Relaxed structures: Mg2Sn2P3As

Biaxial strain was applied to Mg2Sn2P3As in the (001) plane. Positive strain is tensile. Indices refer to the conventional cell of the ordered crystal (C2). On the tetragonal axes of the simpler crystal in which P and As aren't told apart, (001) is of the type {101}. The atoms and the rest of the lattice relaxed, so that the only stress is the imposed one.

Mg2Sn2P3As (C2), relaxed in PBEsol+D3(BJ) (VASP):
{"group": "C2", "cell": {"a": 12.878, "b": 5.854, "c": 5.908, "beta": 117.1}, "sites": [["As", "2a", 0, 0.7513, 0], ["Mg", "4c", 0.1299, 0.9991, 0.8703], ["P", "2b", 0, 0.242, 0.5], ["P", "4c", 0.2495, 0.2401, 0.254], ["Sn", "4c", 0.1253, 0.4888, 0.3781]]}

Mg2Sn2P3As (C2), relaxed in SOGGA (VASP):
{"group": "C2", "cell": {"a": 12.931, "b": 5.898, "c": 5.95, "beta": 117.15}, "sites": [["As", "2a", 0, 0.7484, 0], ["Mg", "4c", 0.1299, 0.9994, 0.8703], ["P", "2b", 0, 0.2446, 0.5], ["P", "4c", 0.2495, 0.2402, 0.2566], ["Sn", "4c", 0.1255, 0.4886, 0.3788]]}

Mg2Sn2P3As (C2), relaxed in HISS (our DFT code):
{"group": "C2", "cell": {"a": 12.931, "b": 5.905, "c": 5.938, "beta": 117.11}, "sites": [["As", "2a", 0, 0.743, 0], ["Mg", "4c", 0.1289, 0.9993, 0.871], ["P", "2b", 0, 0.2479, 0.5], ["P", "4c", 0.2498, 0.2412, 0.2587], ["Sn", "4c", 0.1259, 0.4886, 0.3797]]}

Mg2Sn2P3As (C2), +0.75% biaxial strain in the (001) plane, relaxed in HSE06 (our DFT code):
{"group": "C2", "cell": {"a": 13.057, "b": 5.971, "c": 5.927, "beta": 116.74}, "sites": [["As", "2a", 0, 0.2551, 0], ["Mg", "4c", 0.1286, 0.0016, 0.3872], ["P", "2b", 0, 0.7523, 0.5], ["P", "4c", 0.2494, 0.7583, 0.2428], ["Sn", "4c", 0.1262, 0.5118, 0.8724]]}

Mg2Sn2P3As (C2), +0.75% biaxial strain in the (001) plane, relaxed in PBEsol (our DFT code):
{"group": "C2", "cell": {"a": 13.036, "b": 5.956, "c": 5.921, "beta": 116.75}, "sites": [["As", "2a", 0, 0.2523, 0], ["Mg", "4c", 0.129, 0.0018, 0.3886], ["P", "2b", 0, 0.7537, 0.5], ["P", "4c", 0.2492, 0.7589, 0.2437], ["Sn", "4c", 0.126, 0.5117, 0.8726]]}

Mg2Sn2P3As (C2), +0.75% biaxial strain in the (001) plane, relaxed in r2SCAN (our DFT code):
{"group": "C2", "cell": {"a": 13.074, "b": 5.974, "c": 5.928, "beta": 116.7}, "sites": [["As", "2a", 0, 0.2541, 0], ["Mg", "4c", 0.1284, 0.0019, 0.3867], ["P", "2b", 0, 0.7532, 0.5], ["P", "4c", 0.2494, 0.7582, 0.244], ["Sn", "4c", 0.1261, 0.5117, 0.8725]]}

Mg2Sn2P3As (C2), +0.75% biaxial strain in the (001) plane, relaxed in PBEsol+D3(BJ) (VASP):
{"group": "C2", "cell": {"a": 12.924, "b": 5.899, "c": 5.865, "beta": 116.72}, "sites": [["As", "2a", 0, 0.2495, 0], ["Mg", "4c", 0.1291, 0.002, 0.389], ["P", "2b", 0, 0.7558, 0.5], ["P", "4c", 0.2491, 0.7591, 0.2456], ["Sn", "4c", 0.1258, 0.5116, 0.8727]]}

Mg2Sn2P3As (C2), +0.75% biaxial strain in the (001) plane, relaxed in SOGGA (VASP):
{"group": "C2", "cell": {"a": 12.984, "b": 5.942, "c": 5.908, "beta": 116.83}, "sites": [["As", "2a", 0, 0.2523, 0], ["Mg", "4c", 0.1292, 0.0017, 0.389], ["P", "2b", 0, 0.7532, 0.5], ["P", "4c", 0.2492, 0.7591, 0.243], ["Sn", "4c", 0.126, 0.5119, 0.8724]]}

Mg2Sn2P3As (C2), +0.75% biaxial strain in the (001) plane, relaxed in HISS (our DFT code):
{"group": "C2", "cell": {"a": 12.984, "b": 5.949, "c": 5.904, "beta": 116.8}, "sites": [["As", "2a", 0, 0.2575, 0], ["Mg", "4c", 0.1284, 0.0016, 0.3865], ["P", "2b", 0, 0.7503, 0.5], ["P", "4c", 0.2495, 0.7581, 0.2411], ["Sn", "4c", 0.1263, 0.5118, 0.8724]]}

Mg2Sn2P3As (C2), +0.75% biaxial strain in the (001) plane, relaxed in LDA (SIESTA):
{"group": "C2", "cell": {"a": 13.024, "b": 5.933, "c": 5.896, "beta": 116.65}, "sites": [["As", "2a", 0, 0.251, 0], ["Mg", "4c", 0.1286, 0.002, 0.3877], ["P", "2b", 0, 0.7553, 0.5], ["P", "4c", 0.2492, 0.7585, 0.2457], ["Sn", "4c", 0.1261, 0.5117, 0.8724]]}

Mg2Sn2P3As (C2), +1.5% biaxial strain in the (001) plane, relaxed in HSE06 (our DFT code):
{"group": "C2", "cell": {"a": 13.072, "b": 6.015, "c": 5.891, "beta": 116.08}, "sites": [["As", "2a", 0, 0.2557, 0], ["Mg", "4c", 0.1281, 0.0024, 0.387], ["P", "2b", 0, 0.7505, 0.5], ["P", "4c", 0.2492, 0.7577, 0.2432], ["Sn", "4c", 0.1265, 0.5122, 0.8725]]}

Mg2Sn2P3As (C2), +1.5% biaxial strain in the (001) plane, relaxed in PBEsol (our DFT code):
{"group": "C2", "cell": {"a": 13.05, "b": 6.001, "c": 5.88, "beta": 116.07}, "sites": [["As", "2a", 0, 0.253, 0], ["Mg", "4c", 0.1284, 0.0026, 0.3882], ["P", "2b", 0, 0.7519, 0.5], ["P", "4c", 0.249, 0.7582, 0.2443], ["Sn", "4c", 0.1263, 0.5121, 0.8727]]}

Mg2Sn2P3As (C2), +1.5% biaxial strain in the (001) plane, relaxed in r2SCAN (our DFT code):
{"group": "C2", "cell": {"a": 13.09, "b": 6.019, "c": 5.892, "beta": 116.03}, "sites": [["As", "2a", 0, 0.2547, 0], ["Mg", "4c", 0.1279, 0.0027, 0.3864], ["P", "2b", 0, 0.7515, 0.5], ["P", "4c", 0.2492, 0.7576, 0.2444], ["Sn", "4c", 0.1265, 0.5121, 0.8726]]}

Mg2Sn2P3As (C2), +1.5% biaxial strain in the (001) plane, relaxed in PBEsol+D3(BJ) (VASP):
{"group": "C2", "cell": {"a": 12.938, "b": 5.943, "c": 5.82, "beta": 116.0}, "sites": [["As", "2a", 0, 0.2503, 0], ["Mg", "4c", 0.1284, 0.003, 0.3887], ["P", "2b", 0, 0.7537, 0.5], ["P", "4c", 0.2488, 0.7584, 0.2464], ["Sn", "4c", 0.1263, 0.512, 0.8729]]}

Mg2Sn2P3As (C2), +1.5% biaxial strain in the (001) plane, relaxed in SOGGA (VASP):
{"group": "C2", "cell": {"a": 12.998, "b": 5.986, "c": 5.866, "beta": 116.13}, "sites": [["As", "2a", 0, 0.2531, 0], ["Mg", "4c", 0.1285, 0.0027, 0.3887], ["P", "2b", 0, 0.7512, 0.5], ["P", "4c", 0.2489, 0.7583, 0.2436], ["Sn", "4c", 0.1264, 0.5122, 0.8725]]}

Mg2Sn2P3As (C2), +1.5% biaxial strain in the (001) plane, relaxed in HISS (our DFT code):
{"group": "C2", "cell": {"a": 12.998, "b": 5.994, "c": 5.868, "beta": 116.14}, "sites": [["As", "2a", 0, 0.2581, 0], ["Mg", "4c", 0.1279, 0.0023, 0.3863], ["P", "2b", 0, 0.7486, 0.5], ["P", "4c", 0.2492, 0.7575, 0.2414], ["Sn", "4c", 0.1266, 0.5122, 0.8724]]}

Mg2Sn2P3As (C2), +1.5% biaxial strain in the (001) plane, relaxed in LDA (SIESTA):
{"group": "C2", "cell": {"a": 13.037, "b": 5.978, "c": 5.856, "beta": 115.96}, "sites": [["As", "2a", 0, 0.2516, 0], ["Mg", "4c", 0.128, 0.003, 0.3874], ["P", "2b", 0, 0.7533, 0.5], ["P", "4c", 0.2489, 0.7579, 0.2464], ["Sn", "4c", 0.1265, 0.5121, 0.8725]]}

Mg2Sn2P3As (C2), +2.25% biaxial strain in the (001) plane, relaxed in HSE06 (our DFT code):
{"group": "C2", "cell": {"a": 13.089, "b": 6.059, "c": 5.855, "beta": 115.42}, "sites": [["As", "2a", 0, 0.2562, 0], ["Mg", "4c", 0.1276, 0.003, 0.3868], ["P", "2b", 0, 0.7489, 0.5], ["P", "4c", 0.249, 0.7572, 0.2437], ["Sn", "4c", 0.1268, 0.5126, 0.8726]]}

Mg2Sn2P3As (C2), +2.25% biaxial strain in the (001) plane, relaxed in PBEsol (our DFT code):
{"group": "C2", "cell": {"a": 13.068, "b": 6.045, "c": 5.839, "beta": 115.38}, "sites": [["As", "2a", 0, 0.2537, 0], ["Mg", "4c", 0.1279, 0.0034, 0.3879], ["P", "2b", 0, 0.7501, 0.5], ["P", "4c", 0.2487, 0.7576, 0.245], ["Sn", "4c", 0.1267, 0.5125, 0.8727]]}

Mg2Sn2P3As (C2), +2.25% biaxial strain in the (001) plane, relaxed in r2SCAN (our DFT code):
{"group": "C2", "cell": {"a": 13.108, "b": 6.063, "c": 5.855, "beta": 115.37}, "sites": [["As", "2a", 0, 0.2553, 0], ["Mg", "4c", 0.1275, 0.0033, 0.3862], ["P", "2b", 0, 0.75, 0.5], ["P", "4c", 0.249, 0.757, 0.2449], ["Sn", "4c", 0.1267, 0.5124, 0.8726]]}

Mg2Sn2P3As (C2), +2.25% biaxial strain in the (001) plane, relaxed in PBEsol+D3(BJ) (VASP):
{"group": "C2", "cell": {"a": 12.955, "b": 5.987, "c": 5.774, "beta": 115.29}, "sites": [["As", "2a", 0, 0.2511, 0], ["Mg", "4c", 0.1278, 0.0039, 0.3884], ["P", "2b", 0, 0.7517, 0.5], ["P", "4c", 0.2486, 0.7577, 0.2472], ["Sn", "4c", 0.1267, 0.5124, 0.873]]}

Mg2Sn2P3As (C2), +2.25% biaxial strain in the (001) plane, relaxed in SOGGA (VASP):
{"group": "C2", "cell": {"a": 13.015, "b": 6.03, "c": 5.822, "beta": 115.43}, "sites": [["As", "2a", 0, 0.2538, 0], ["Mg", "4c", 0.1279, 0.0035, 0.3884], ["P", "2b", 0, 0.7494, 0.5], ["P", "4c", 0.2486, 0.7577, 0.2443], ["Sn", "4c", 0.1268, 0.5126, 0.8727]]}

Mg2Sn2P3As (C2), +2.25% biaxial strain in the (001) plane, relaxed in HISS (our DFT code):
{"group": "C2", "cell": {"a": 13.015, "b": 6.038, "c": 5.833, "beta": 115.49}, "sites": [["As", "2a", 0, 0.2587, 0], ["Mg", "4c", 0.1274, 0.003, 0.3862], ["P", "2b", 0, 0.7469, 0.5], ["P", "4c", 0.249, 0.757, 0.2418], ["Sn", "4c", 0.1269, 0.5126, 0.8725]]}

Mg2Sn2P3As (C2), +2.25% biaxial strain in the (001) plane, relaxed in LDA (SIESTA):
{"group": "C2", "cell": {"a": 13.053, "b": 6.022, "c": 5.816, "beta": 115.27}, "sites": [["As", "2a", 0, 0.2523, 0], ["Mg", "4c", 0.1275, 0.0038, 0.3872], ["P", "2b", 0, 0.7515, 0.5], ["P", "4c", 0.2487, 0.7573, 0.2471], ["Sn", "4c", 0.1268, 0.5124, 0.8727]]}

Mg2Sn2P3As (C2), +2.25% biaxial strain in the (001) plane, other dimensions held, relaxed in HSE06 (our DFT code):
{"group": "C2", "cell": {"a": 13.146, "b": 6.059, "c": 5.99, "beta": 116.29}, "sites": [["As", "2a", 0, 0.2569, 0], ["Mg", "4c", 0.1283, 0.0023, 0.3869], ["P", "2b", 0, 0.7496, 0.5], ["P", "4c", 0.2492, 0.7575, 0.2412], ["Sn", "4c", 0.1264, 0.5124, 0.8722]]}

Mg2Sn2P3As (C2), +2.25% biaxial strain in the (001) plane, other dimensions held, relaxed in PBEsol (our DFT code):
{"group": "C2", "cell": {"a": 13.126, "b": 6.045, "c": 5.988, "beta": 116.32}, "sites": [["As", "2a", 0, 0.2544, 0], ["Mg", "4c", 0.1287, 0.0025, 0.3881], ["P", "2b", 0, 0.7511, 0.5], ["P", "4c", 0.249, 0.7579, 0.2421], ["Sn", "4c", 0.1262, 0.5123, 0.8722]]}

Mg2Sn2P3As (C2), +2.25% biaxial strain in the (001) plane, other dimensions held, relaxed in r2SCAN (our DFT code):
{"group": "C2", "cell": {"a": 13.162, "b": 6.063, "c": 5.993, "beta": 116.25}, "sites": [["As", "2a", 0, 0.2558, 0], ["Mg", "4c", 0.1282, 0.0026, 0.3864], ["P", "2b", 0, 0.7507, 0.5], ["P", "4c", 0.2492, 0.7574, 0.2424], ["Sn", "4c", 0.1263, 0.5122, 0.8723]]}

Mg2Sn2P3As (C2), +2.25% biaxial strain in the (001) plane, other dimensions held, relaxed in PBEsol+D3(BJ) (VASP):
{"group": "C2", "cell": {"a": 13.013, "b": 5.987, "c": 5.937, "beta": 116.31}, "sites": [["As", "2a", 0, 0.2517, 0], ["Mg", "4c", 0.1288, 0.0029, 0.3884], ["P", "2b", 0, 0.7531, 0.5], ["P", "4c", 0.2489, 0.7579, 0.2439], ["Sn", "4c", 0.126, 0.5122, 0.8723]]}

Mg2Sn2P3As (C2), +2.25% biaxial strain in the (001) plane, other dimensions held, relaxed in SOGGA (VASP):
{"group": "C2", "cell": {"a": 13.074, "b": 6.03, "c": 5.978, "beta": 116.41}, "sites": [["As", "2a", 0, 0.2545, 0], ["Mg", "4c", 0.1288, 0.0025, 0.3885], ["P", "2b", 0, 0.7505, 0.5], ["P", "4c", 0.2489, 0.758, 0.2413], ["Sn", "4c", 0.1262, 0.5124, 0.8721]]}

Mg2Sn2P3As (C2), +2.25% biaxial strain in the (001) plane, other dimensions held, relaxed in HISS (our DFT code):
{"group": "C2", "cell": {"a": 13.071, "b": 6.038, "c": 5.966, "beta": 116.34}, "sites": [["As", "2a", 0, 0.2594, 0], ["Mg", "4c", 0.1281, 0.0023, 0.3863], ["P", "2b", 0, 0.7475, 0.5], ["P", "4c", 0.2492, 0.7574, 0.2393], ["Sn", "4c", 0.1264, 0.5123, 0.8722]]}

Mg2Sn2P3As (C2), +2.25% biaxial strain in the (001) plane, other dimensions held, relaxed in LDA (SIESTA):
{"group": "C2", "cell": {"a": 13.116, "b": 6.022, "c": 5.963, "beta": 116.23}, "sites": [["As", "2a", 0, 0.253, 0], ["Mg", "4c", 0.1283, 0.0028, 0.3872], ["P", "2b", 0, 0.7527, 0.5], ["P", "4c", 0.249, 0.7576, 0.2442], ["Sn", "4c", 0.1262, 0.5122, 0.8721]]}
